Crystal record: InGaAlSbP4 (Pm)

InGaAlSbP4 was derived from InGaAl2P4 (Amm2; itself made from AlP by substitution) by replacing 50% of the Al by Sb in an ordered pattern.

How was it computed?
Structure relaxed by r2SCAN in our DFT code. Relaxed separately: PBEsol (our DFT code), the machine-learned potential PET-OMat-S and the hybrid HSEsol (our DFT code).

Computing times, on virtual CPUs of a shared AMD EPYC server
Method | k-points | One run
r2SCAN (our DFT code) | 9×6×6 | 2.1 min on 1 CPU
PBEsol (our DFT code) | 9×6×6 | 71 s on 1 CPU
LAK (VASP) | 9×6×6 | not given
HSE06 (our DFT code) | 9×6×6 | 63 s on 8 CPUs
HSEsol (our DFT code) | 9×6×6 | 76 s on 6 CPUs
PET-OMat-S | n/a | under 1 s on 1 CPU
One run is the wall time to compute the 8-atom cell from scratch, at fixed geometry with those k-points, plus any analysis of its bands, orbitals and charges, which differs between methods.

A machine-learned potential finds that this structure, once disturbed, distorts and gains at least 16 meV per atom. The formation energy's elemental references include orthorhombic P. HSEsol tends to make a metal's bands too wide and its moments too large, so a GGA is often nearer to measurement. HSEsol is HSE06's screened hybrid on PBEsol in place of PBE. The density of states is a broadened average over interpolated bands, and can be 20% or more from the value at the Fermi level itself.

Where are the atoms?
The crystal is monoclinic (Pm). Its primitive cell in POSCAR format:
InGaAlSbP4
1.0
3.9725 0 0
0 3.5126 5.716
0 -4.3298 6.3082
Sb Al P Ga In
1 1 4 1 1
Direct
0 0.5636 0.9803
0 0.9838 0.4966
0.5 0.6131 0.1733
0 0.6016 0.5841
0 0.1494 0.141
0.5 0.0876 0.6253
0.5 0.4726 0.506
0.5 0.0283 0.9933

What does the calculation predict?
Method | Formation energy (eV/atom) | Volume per atom (Å³) | Density of states within 0.4 eV of E_F (states/eV per atom)
r2SCAN | −0.216 | 23.29 | 0.12
PBEsol | −0.121 | 22.75 | 0.15
PET-OMat-S | −0.145 | 24.13 | n/a
HSEsol | n/a | 22.58 | 0.09

It has no band gap in r2SCAN. It has none in HSE06 or HSEsol either.

What is known of its stability?
At 0 K, r2SCAN finds no imaginary vibration at the zone centre, though PBEsol finds almost no stiffness against one strain.